Relaxed structures: Cd3HgTe4

In Cd3HgTe4, one Te atom in 16 (site 1 of 4) was replaced by P, As or Se. All runs used one cell of 32 atoms, in which the atoms and the lattice relaxed.

Cd3HgTe4 (R3m), relaxed in PBE (Quantum ESPRESSO):
{"group": "R3m", "cell": {"a": 4.697, "c": 45.94}, "sites": [["Cd", "3a", 0, 0, 0], ["Cd", "3a", 0, 0, 0.2503], ["Cd", "3a", 0, 0, 0.7499], ["Hg", "3a", 0, 0, 0.5], ["Te", "3a", 0, 0, 0.1878], ["Te", "3a", 0, 0, 0.4372], ["Te", "3a", 0, 0, 0.6873], ["Te", "3a", 0, 0, 0.9375]]}

Cd3HgTe4 (R3m), relaxed in r2SCAN+D3(BJ) (VASP):
{"group": "R3m", "cell": {"a": 4.618, "c": 45.165}, "sites": [["Cd", "3a", 0, 0, 0], ["Cd", "3a", 0, 0, 0.2501], ["Cd", "3a", 0, 0, 0.7501], ["Hg", "3a", 0, 0, 0.5], ["Te", "3a", 0, 0, 0.1876], ["Te", "3a", 0, 0, 0.4373], ["Te", "3a", 0, 0, 0.6874], ["Te", "3a", 0, 0, 0.9375]]}

P substituting for Te (site 1 of 4) in Cd3HgTe4 (R3m), 1 in 16, relaxed in PBE (Quantum ESPRESSO):
{"group": "R3m", "cell": {"a": 9.301, "c": 45.786}, "sites": [["Cd", "3a", 0, 0, 0.2519], ["Cd", "3a", 0, 0, 0.7489], ["Cd", "3a", 0, 0, 0.9931], ["Cd", "9b", 0.0001, 0.5001, 0.7489], ["Cd", "9b", 0.0034, 0.5017, 0.9991], ["Cd", "9b", 0.1838, 0.3675, 0.5865], ["Hg", "3a", 0, 0, 0.5007], ["Hg", "9b", 0.0021, 0.501, 0.5], ["P", "3a", 0, 0, 0.9377], ["Te", "3a", 0, 0, 0.1886], ["Te", "3a", 0, 0, 0.4377], ["Te", "3a", 0, 0, 0.6868], ["Te", "9b", 0.0001, 0.5001, 0.4374], ["Te", "9b", 0.0056, 0.5028, 0.6866], ["Te", "9b", 0.1671, 0.3342, 0.5229], ["Te", "9b", 0.1695, 0.339, 0.2701]]}

As substituting for Te (site 1 of 4) in Cd3HgTe4 (R3m), 1 in 16, spin-polarized, relaxed in PBE (Quantum ESPRESSO):
{"group": "R3m", "cell": {"a": 9.326, "c": 45.888}, "sites": [["As", "3a", 0, 0, 0.0623], ["Cd", "3a", 0, 0, 0.0051], ["Cd", "3a", 0, 0, 0.2508], ["Cd", "3a", 0, 0, 0.7485], ["Cd", "9b", 0.0246, 0.5123, 0.7478], ["Cd", "9b", 0.1669, 0.3338, 0.5841], ["Cd", "9b", 0.168, 0.3361, 0.3339], ["Hg", "3a", 0, 0, 0.5], ["Hg", "9b", 0.1674, 0.3349, 0.8333], ["Te", "3a", 0, 0, 0.313], ["Te", "3a", 0, 0, 0.5626], ["Te", "3a", 0, 0, 0.8116], ["Te", "9b", 0.0039, 0.502, 0.0629], ["Te", "9b", 0.1667, 0.3334, 0.1444], ["Te", "9b", 0.1668, 0.3335, 0.8959], ["Te", "9b", 0.1686, 0.3372, 0.6463]]}

Se substituting for Te (site 1 of 4) in Cd3HgTe4 (R3m), 1 in 16, relaxed in PBE (Quantum ESPRESSO):
{"group": "R3m", "cell": {"a": 9.357, "c": 45.756}, "sites": [["Cd", "3a", 0, 0, 0.2507], ["Cd", "3a", 0, 0, 0.7498], ["Cd", "3a", 0, 0, 0.9969], ["Cd", "9b", 0.0008, 0.5004, 0.9999], ["Cd", "9b", 0.1669, 0.3338, 0.0829], ["Cd", "9b", 0.1733, 0.3466, 0.5847], ["Hg", "3a", 0, 0, 0.5014], ["Hg", "9b", 0.1669, 0.3338, 0.8332], ["Se", "3a", 0, 0, 0.9374], ["Te", "3a", 0, 0, 0.188], ["Te", "3a", 0, 0, 0.4378], ["Te", "3a", 0, 0, 0.6872], ["Te", "9b", 0.0029, 0.5014, 0.6867], ["Te", "9b", 0.1668, 0.3335, 0.7704], ["Te", "9b", 0.1673, 0.3347, 0.2707], ["Te", "9b", 0.168, 0.336, 0.5219]]}

Se substituting for Te (site 1 of 4) in Cd3HgTe4 (R3m), 1 in 16, relaxed in r2SCAN+D3(BJ) (VASP):
{"group": "R3m", "cell": {"a": 9.199, "c": 44.972}, "sites": [["Cd", "3a", 0, 0, 0.2506], ["Cd", "3a", 0, 0, 0.7499], ["Cd", "3a", 0, 0, 0.9971], ["Cd", "9b", 0.0008, 0.5004, 0.9998], ["Cd", "9b", 0.1673, 0.3346, 0.083], ["Cd", "9b", 0.1736, 0.3472, 0.5846], ["Hg", "3a", 0, 0, 0.5018], ["Hg", "9b", 0.167, 0.3341, 0.8331], ["Se", "3a", 0, 0, 0.9375], ["Te", "3a", 0, 0, 0.1878], ["Te", "3a", 0, 0, 0.4382], ["Te", "3a", 0, 0, 0.6872], ["Te", "9b", 0.0027, 0.5014, 0.6868], ["Te", "9b", 0.1668, 0.3336, 0.7704], ["Te", "9b", 0.1675, 0.335, 0.2705], ["Te", "9b", 0.1683, 0.3365, 0.5218]]}
